Relaxed structures: Hf2PdAu3

In Hf2PdAu3, one Hf atom in 8 (next to 9 Au and 1 Pd) was replaced by Ti or Zr. All runs used one cell of 24 atoms, in which the atoms and the lattice relaxed.

Hf2PdAu3 (P4mm), relaxed in HSE06:
{"group": "P4mm", "cell": {"a": 3.527, "c": 8.667}, "sites": [["Au", "1a", 0, 0, 0.3405], ["Au", "1b", 0.5, 0.5, 0.1699], ["Au", "1b", 0.5, 0.5, 0.8364], ["Hf", "1a", 0, 0, 0.9986], ["Hf", "1b", 0.5, 0.5, 0.5116], ["Pd", "1a", 0, 0, 0.6689]]}

Hf2PdAu3 (P4mm), relaxed in HISS:
{"group": "P4mm", "cell": {"a": 3.521, "c": 8.654}, "sites": [["Au", "1a", 0, 0, 0.3403], ["Au", "1b", 0.5, 0.5, 0.17], ["Au", "1b", 0.5, 0.5, 0.8366], ["Hf", "1a", 0, 0, 0.9982], ["Hf", "1b", 0.5, 0.5, 0.5118], ["Pd", "1a", 0, 0, 0.6689]]}

Ti substituting for Hf (next to 9 Au and 1 Pd) in Hf2PdAu3 (P4mm), 1 in 8, relaxed in r2SCAN:
{"group": "I4mm", "cell": {"a": 7.016, "c": 17.298}, "sites": [["Au", "2a", 0, 0, 0.3303], ["Au", "2a", 0, 0, 0.8299], ["Au", "4b", 0, 0.5, 0.3296], ["Au", "8c", 0.2463, 0.2463, 0.0813], ["Au", "8c", 0.2472, 0.2472, 0.9159], ["Hf", "2a", 0, 0, 0.5003], ["Hf", "4b", 0, 0.5, 0.4999], ["Hf", "8c", 0.25, 0.25, 0.2446], ["Pd", "2a", 0, 0, 0.1656], ["Pd", "2a", 0, 0, 0.6646], ["Pd", "4b", 0, 0.5, 0.1655], ["Ti", "2a", 0, 0, 0.0003]]}

Ti substituting for Hf (next to 9 Au and 1 Pd) in Hf2PdAu3 (P4mm), 1 in 8, relaxed in PBEsol:
{"group": "I4mm", "cell": {"a": 6.967, "c": 17.192}, "sites": [["Au", "2a", 0, 0, 0.3306], ["Au", "2a", 0, 0, 0.8302], ["Au", "4b", 0, 0.5, 0.3299], ["Au", "8c", 0.2462, 0.2462, 0.0814], ["Au", "8c", 0.2471, 0.2471, 0.9156], ["Hf", "2a", 0, 0, 0.5002], ["Hf", "4b", 0, 0.5, 0.4998], ["Hf", "8c", 0.25, 0.25, 0.2447], ["Pd", "2a", 0, 0, 0.1653], ["Pd", "2a", 0, 0, 0.6645], ["Pd", "4b", 0, 0.5, 0.1654], ["Ti", "2a", 0, 0, 0.0002]]}

Ti substituting for Hf (next to 9 Au and 1 Pd) in Hf2PdAu3 (P4mm), 1 in 8, relaxed in HSE06:
{"group": "I4mm", "cell": {"a": 7.022, "c": 17.293}, "sites": [["Au", "2a", 0, 0, 0.3308], ["Au", "2a", 0, 0, 0.83], ["Au", "4b", 0, 0.5, 0.3299], ["Au", "8c", 0.2454, 0.2454, 0.081], ["Au", "8c", 0.2465, 0.2465, 0.9158], ["Hf", "2a", 0, 0, 0.501], ["Hf", "4b", 0, 0.5, 0.0004], ["Hf", "8c", 0.25, 0.25, 0.2442], ["Pd", "2a", 0, 0, 0.1656], ["Pd", "2a", 0, 0, 0.6643], ["Pd", "4b", 0, 0.5, 0.1655], ["Ti", "2a", 0, 0, 0.001]]}

Zr substituting for Hf (next to 9 Au and 1 Pd) in Hf2PdAu3 (P4mm), 1 in 8, relaxed in r2SCAN:
{"group": "I4mm", "cell": {"a": 7.052, "c": 17.351}, "sites": [["Au", "2a", 0, 0, 0.3291], ["Au", "2a", 0, 0, 0.8294], ["Au", "4b", 0, 0.5, 0.3294], ["Au", "8c", 0.2487, 0.2487, 0.4149], ["Au", "8c", 0.2488, 0.2488, 0.5822], ["Hf", "2a", 0, 0, 0.5001], ["Hf", "4b", 0, 0.5, 0.0001], ["Hf", "8c", 0.25, 0.25, 0.7448], ["Pd", "2a", 0, 0, 0.1658], ["Pd", "2a", 0, 0, 0.6661], ["Pd", "4b", 0, 0.5, 0.1656], ["Zr", "2a", 0, 0, 0]]}

Zr substituting for Hf (next to 9 Au and 1 Pd) in Hf2PdAu3 (P4mm), 1 in 8, relaxed in PBEsol:
{"group": "I4mm", "cell": {"a": 7.0, "c": 17.246}, "sites": [["Au", "2a", 0, 0, 0.3294], ["Au", "2a", 0, 0, 0.8297], ["Au", "4b", 0, 0.5, 0.3297], ["Au", "8c", 0.2489, 0.2489, 0.4147], ["Au", "8c", 0.249, 0.249, 0.5824], ["Hf", "2a", 0, 0, 0.5], ["Hf", "4b", 0, 0.5, 0.5], ["Hf", "8c", 0.25, 0.25, 0.7448], ["Pd", "2a", 0, 0, 0.1656], ["Pd", "2a", 0, 0, 0.6658], ["Pd", "4b", 0, 0.5, 0.1654], ["Zr", "2a", 0, 0, 0.9999]]}

Zr substituting for Hf (next to 9 Au and 1 Pd) in Hf2PdAu3 (P4mm), 1 in 8, relaxed in HSE06:
{"group": "I4mm", "cell": {"a": 7.059, "c": 17.343}, "sites": [["Au", "2a", 0, 0, 0.3295], ["Au", "2a", 0, 0, 0.8297], ["Au", "4b", 0, 0.5, 0.3297], ["Au", "8c", 0.249, 0.249, 0.4149], ["Au", "8c", 0.2491, 0.2491, 0.582], ["Hf", "2a", 0, 0, 0.5008], ["Hf", "4b", 0, 0.5, 0.0007], ["Hf", "8c", 0.25, 0.25, 0.7443], ["Pd", "2a", 0, 0, 0.1656], ["Pd", "2a", 0, 0, 0.6659], ["Pd", "4b", 0, 0.5, 0.1655], ["Zr", "2a", 0, 0, 0.0005]]}

Zr substituting for Hf (next to 9 Au and 1 Pd) in Hf2PdAu3 (P4mm), 1 in 8, relaxed in HISS:
{"group": "I4mm", "cell": {"a": 7.046, "c": 17.317}, "sites": [["Au", "2a", 0, 0, 0.3296], ["Au", "2a", 0, 0, 0.8299], ["Au", "4b", 0, 0.5, 0.3298], ["Au", "8c", 0.2489, 0.2489, 0.4148], ["Au", "8c", 0.249, 0.249, 0.5818], ["Hf", "2a", 0, 0, 0.5009], ["Hf", "4b", 0, 0.5, 0.0008], ["Hf", "8c", 0.25, 0.25, 0.7441], ["Pd", "2a", 0, 0, 0.1656], ["Pd", "2a", 0, 0, 0.6659], ["Pd", "4b", 0, 0.5, 0.1655], ["Zr", "2a", 0, 0, 0.0007]]}
